Trigonal Ni3TeO6 from first principles

The starting structure is Materials Project mp-19448.

Method
VASP relaxed the atoms and the lattice in PBE+U, with PBE PAW potentials (O, Ni_pv, Te), a 520 eV cutoff, Gaussian smearing of 0.05 eV, U = 6.2 eV on Ni d and 5×5×5 k-points along the computed cell's own vectors. r2SCAN was run once at that geometry, with no U, from the same starting spins. The spins are collinear and spin–orbit coupling is left out, so no moment has an orbital part. An atom's moment is the part within a sphere round it, so the atoms' moments needn't add up to the cell's. In a test, such moments on V to Ni lay typically 0.2 to 0.4 μB from measured ordered moments. In a test, a search of spin orders like the one below ended with antiparallel spins for three in four known antiferromagnets, and with parallel ones for seven in eight ferromagnets.

Computing times, on virtual CPUs of a shared Intel Xeon server
Method | k-points | Work | Runs | Total CPU time
PBE+U (VASP) | 5×5×5 | 1 cell of 10 atoms, relaxed | 12 | 38 min
r2SCAN (VASP) | 5×5×5 | 1 cell of 10 atoms, fixed geometry | 1 | 8.1 min
A total includes any relaxation, mostly from another method's geometry, and further runs for band edges, spin states, other properties or references, whose cells and meshes can differ.

The PBE+U formation energy is against the pure elements, each relaxed by the same method but with no U on Ni. It includes the fitted corrections of Wang et al. (2021) that the Materials Project uses: −0.687 eV for each O and −2.541 eV for each Ni. In a test on known compounds, such values lay typically 0.05 eV per atom from measured enthalpies, and over 0.18 in one case of ten. It doesn't show whether the crystal is stable against other compounds.

Structure
The crystal is trigonal (R3). Its 10-atom cell in JSON:
{"lattice_angstrom": [[2.5828, 1.4912, 4.6475], [-2.5828, 1.4912, 4.6475], [0.0, -2.9824, 4.6475]], "species": ["O", "O", "O", "O", "O", "O", "Ni", "Ni", "Ni", "Te"], "fractional": [[0.8091, 0.4369, 0.0883], [0.4369, 0.0883, 0.8091], [0.0883, 0.8091, 0.4369], [0.6142, 0.9124, 0.3233], [0.3233, 0.6142, 0.9124], [0.9124, 0.3233, 0.6142], [0.014, 0.014, 0.014], [0.2176, 0.2176, 0.2176], [0.5077, 0.5077, 0.5077], [0.7082, 0.7082, 0.7082]]}

Spin moments in μB, in the same order of atoms:
PBE+U: 0.01 0.01 0.01 0.04 0.04 0.04 −1.77 1.79 1.78 0.02
r2SCAN: 0.02 0.02 0.02 0.06 0.06 0.06 −1.63 1.68 1.65 0.02

Results
Net spin moment of the 10-atom cell: PBE+U gives 2.00 μB, r2SCAN gives 2.00 μB
Formation energy: PBE+U gives −1.399 eV/atom
Volume: PBE+U gives 10.74 Å³ per atom

In PBE+U the state given has antiparallel spins that don't cancel, and a gap at the computed k-points. Its spins started with sizes of 1 μB on Ni. The crystal was first relaxed from a start with parallel spins, and two other patterns of signs were then tried at that geometry. The lower lay 9 meV per atom of Ni below the first state, so it was relaxed in its turn and is the one given. The first had parallel spins, with a net moment of 6.00 μB for this cell. So small a difference leaves the true order open. The relaxation kept the symmetry of the atoms and their starting spins. Any distortions of under 0.02 Å were then averaged out.

Experiment
The measured lattice constant a is 5.1058 Å at 295 K (Ivanov et al., 2013; the middle of 4 reports), while PBE+U gives 5.166 Å. The measured lattice constant c is 13.755 Å (Newnham and Meagher, 1967; the middle of 4 reports), while PBE+U gives 13.942 Å. The measured magnetic order is antiferromagnetic (Ghosh et al., 2018; one of 2 reports). The measured ordered moment of Ni is 1.93 μB at 2 K (Lass et al., 2026; one of 2 reports; it includes the orbital moment), while PBE+U gives 1.79 μB. The measured formation enthalpy is −1.311 eV/atom at 298 K (Dawar et al., 2017; it is an enthalpy at finite temperature), while PBE+U gives −1.399 eV/atom.